Relaxed structures: Au2PbP2

One point defect at a time was put into Au2PbP2: P vacancy; Au vacancy (3-fold site); Au-on-Pb antisite. The perfect cell has 30 atoms. Its lattice was held, and the atoms relaxed.

Au2PbP2 (Cmcm), relaxed in PBEsol (VASP):
{"group": "Cmcm", "cell": {"a": 3.244, "b": 11.373, "c": 11.189}, "sites": [["Au", "4a", 0, 0, 0], ["Au", "4c", 0, 0.2225, 0.25], ["P", "8f", 0, 0.2009, 0.044], ["Pb", "4c", 0, 0.476, 0.25]]}

A neutral P vacancy in Au2PbP2 (Cmcm), 30-atom cell, relaxed in PBEsol (VASP):
29
Lattice="4.8662 5.6866 0 -4.8662 5.6866 0 0 0 11.1892" pbc="T T T"
P -0.064 2.429 0.481
P -1.558 8.115 0.481
Au 1.622 5.656 0.725
Pb -3.244 4.299 1.616
Au 1.622 7.443 2.73
Au 0.002 2.557 2.811
Au -1.624 8.243 2.811
Pb -0.384 5.406 2.991
Pb 3.628 5.406 2.991
P 0.03 2.284 5.131
P -1.652 7.971 5.131
P 1.622 7.968 5.05
Au 1.622 5.699 5.567
Au -4.798 5.703 5.714
Au -1.691 5.703 5.714
P -1.642 3.387 6.06
P 1.622 3.439 6.126
P 0.02 9.074 6.06
Au -1.638 3.231 8.378
Pb 0.014 6.028 8.377
Pb 3.23 6.028 8.377
Au 0.016 8.917 8.378
Au 1.622 3.321 8.467
Pb -3.244 6.124 8.494
P -1.599 3.597 10.679
P -0.023 9.283 10.679
P 1.622 3.541 10.809
Au -1.262 5.888 11.057
Au 4.506 5.888 11.057

A neutral Au vacancy (3-fold site) in Au2PbP2 (Cmcm), 30-atom cell, relaxed in PBEsol (VASP):
{"group": "Amm2", "cell": {"a": 11.189, "b": 9.732, "c": 11.373}, "sites": [["Au", "2b", 0.5, 0, 0.1186], ["Au", "4c", 0.2371, 0, 0.3402], ["Au", "4d", 0, 0.1644, 0.0587], ["Au", "4e", 0.5, 0.1601, 0.6118], ["Au", "8f", 0.2511, 0.1647, 0.8344], ["P", "4c", 0.1905, 0, 0.5426], ["P", "4c", 0.2923, 0, 0.1399], ["P", "8f", 0.2062, 0.1649, 0.0361], ["P", "8f", 0.2924, 0.1638, 0.6317], ["Pb", "2a", 0, 0, 0.718], ["Pb", "2b", 0.5, 0, 0.8631], ["Pb", "4d", 0, 0.1786, 0.3159], ["Pb", "4e", 0.5, 0.1654, 0.3582]]}

A neutral Au-on-Pb antisite in Au2PbP2 (Cmcm), 30-atom cell, relaxed in PBEsol (VASP):
{"group": "Amm2", "cell": {"a": 11.189, "b": 9.732, "c": 11.373}, "sites": [["Au", "2a", 0, 0, 0.5717], ["Au", "2a", 0, 0, 0.8236], ["Au", "2b", 0.5, 0, 0.112], ["Au", "4c", 0.2457, 0, 0.3338], ["Au", "4d", 0, 0.1573, 0.0521], ["Au", "4e", 0.5, 0.168, 0.6095], ["Au", "8f", 0.2458, 0.1592, 0.8318], ["P", "4c", 0.2032, 0, 0.5345], ["P", "4c", 0.2935, 0, 0.1334], ["P", "8f", 0.2064, 0.1655, 0.0337], ["P", "8f", 0.2932, 0.1657, 0.6312], ["Pb", "2b", 0.5, 0, 0.8577], ["Pb", "4d", 0, 0.19, 0.3058], ["Pb", "4e", 0.5, 0.1679, 0.355]]}
